Relaxed structures: Ta3WC4

The Ta and W atoms of Ta3WC4 were arranged in different patterns on the sites that they share. All patterns used one cell of 16 atoms with 8 of these sites, and the atoms and the lattice relaxed.

Ta3WC4 (C2/c), relaxed in PBE (CP2K):
{"group": "C2/c", "cell": {"a": 10.834, "b": 6.28, "c": 5.422, "beta": 109.48}, "sites": [["C", "8f", 0.124, 0.3747, 0.9975], ["C", "8f", 0.1252, 0.1263, 0.5025], ["Ta", "4e", 0, 0.3706, 0.25], ["Ta", "8f", 0.2476, 0.1245, 0.2445], ["W", "4e", 0, 0.1178, 0.75]]}

Ta3WC4 (C2/m), C2/m order with 46% unlike pairs, relaxed in LDA (VASP):
{"group": "C2/m", "cell": {"a": 10.789, "b": 6.245, "c": 5.382, "beta": 109.56}, "sites": [["C", "2a", 0, 0, 0], ["C", "2b", 0, 0.5, 0], ["C", "4e", 0.25, 0.25, 0], ["C", "4h", 0, 0.246, 0.5], ["C", "4i", 0.2497, 0, 0.4975], ["Ta", "4i", 0.1269, 0, 0.7487], ["Ta", "8j", 0.124, 0.2532, 0.2519], ["W", "4i", 0.1184, 0.5, 0.7257]]}

Ta3WC4 (C2/m), C2/m order with 46% unlike pairs, relaxed in PBE (CP2K):
{"group": "C2/m", "cell": {"a": 10.868, "b": 6.29, "c": 5.416, "beta": 109.61}, "sites": [["C", "2a", 0, 0, 0], ["C", "2b", 0, 0.5, 0], ["C", "4e", 0.25, 0.25, 0], ["C", "4h", 0, 0.2452, 0.5], ["C", "4i", 0.2493, 0, 0.4983], ["Ta", "4i", 0.1276, 0, 0.7488], ["Ta", "8j", 0.1238, 0.2535, 0.2522], ["W", "4i", 0.1187, 0.5, 0.7224]]}

Ta3WC4 (P2/m), relaxed in LDA (VASP):
{"group": "P2/m", "cell": {"a": 5.386, "b": 3.115, "c": 5.387, "beta": 109.52}, "sites": [["C", "2m", 0.2477, 0, 0.2478], ["C", "2n", 0.2492, 0.5, 0.7507], ["Ta", "1c", 0, 0, 0.5], ["Ta", "1d", 0.5, 0, 0], ["Ta", "1h", 0.5, 0.5, 0.5], ["W", "1b", 0, 0.5, 0]]}

Ta3WC4 (P2/m), relaxed in PBE (CP2K):
{"group": "P2/m", "cell": {"a": 5.422, "b": 3.136, "c": 5.422, "beta": 109.54}, "sites": [["C", "2m", 0.2505, 0, 0.7495], ["C", "2n", 0.2517, 0.5, 0.2519], ["Ta", "1a", 0, 0, 0], ["Ta", "1e", 0.5, 0.5, 0], ["Ta", "1f", 0, 0.5, 0.5], ["W", "1g", 0.5, 0, 0.5]]}

Ta3WC4 (P-1), C2/m order with 42% unlike pairs, relaxed in LDA (VASP):
{"group": "P-1", "cell": {"a": 3.11, "b": 5.382, "c": 5.4, "alpha": 80.35, "beta": 89.99, "gamma": 73.26}, "sites": [["C", "2i", 0.1246, 0.2505, 0.8748], ["C", "2i", 0.3762, 0.7478, 0.625], ["Ta", "1e", 0.5, 0.5, 0], ["Ta", "2i", 0.2523, 0.9954, 0.2534], ["W", "1g", 0, 0.5, 0.5]]}

Ta3WC4 (P-1), C2/m order with 42% unlike pairs, relaxed in PBE (CP2K):
{"group": "P-1", "cell": {"a": 3.13, "b": 5.416, "c": 5.439, "alpha": 80.34, "beta": 89.99, "gamma": 73.26}, "sites": [["C", "2i", 0.1248, 0.2502, 0.8754], ["C", "2i", 0.3759, 0.7484, 0.6255], ["Ta", "1e", 0.5, 0.5, 0], ["Ta", "2i", 0.253, 0.9944, 0.254], ["W", "1g", 0, 0.5, 0.5]]}
